Tetragonal KLuTe4 from first principles

This crystal was derived from KGdTe4 (P4/nbm) by replacing Gd by Lu.

Method
VASP relaxed the cell in PBEsol, with PBE PAW potentials (K_sv, Te, Lu), a 500 eV cutoff, Gaussian smearing of 0.1 eV. That geometry also served for the hybrid HSE06 (our DFT code). A copy was also relaxed with the machine-learned potential PET-OMat-S and r2SCAN (our DFT code).

Computing times, on virtual CPUs of a shared AMD EPYC server
Method | k-points | One run
PBEsol (VASP) | 4×4×3 | not given
r2SCAN (our DFT code) | 4×4×3 | 40 s on 1 CPU
MGGAC (VASP) | 4×4×3 | not given
HSE06 (our DFT code) | 3×3×2 | 75 s on 2 CPUs
r2SCANh (our DFT code) | 3×3×2 | 77 s on 2 CPUs
PET-OMat-S | n/a | under 1 s on 1 CPU
One run is the wall time to compute the 12-atom cell from scratch, at fixed geometry with those k-points, plus any analysis of its bands, orbitals and charges, which differs between methods.

Spin-orbit coupling is left out of the properties listed below, though the crystal holds Te.

Structure
Tetragonal, P4/nbm (No. 125, origin choice 1), with a = 6.676 Å, c = 8.688 Å
K 2a (0, 0, 0)
Te 8m (0.350, 0.150, 0.295)
Lu 2b (0, 0, 1/2)

K has 8 Te at 3.61 Å; Lu has 8 Te at 3.11 Å.

Stability
At 0 K, PBEsol in our DFT code finds no imaginary vibration at the zone centre.

Properties
Property | PBEsol | HSE06 | PET-OMat-S | r2SCAN
Band gap (eV) | 0.00 | 0.39 | n/a | 0.25
Formation energy (eV/atom) | −0.868 | n/a | −0.887 | −1.027
Volume per atom (Å³) | 32.27 | n/a | 34.23 | 33.64
Bulk modulus (GPa) | n/a | n/a | 26 | 30
Shear modulus (GPa) | n/a | n/a | 15 | 18
Debye temperature from elasticity (K) | n/a | n/a | 164 | 179
Highest TO phonon at Γ (cm⁻¹) | n/a | n/a | 173 | 179

It has no band gap in PBEsol.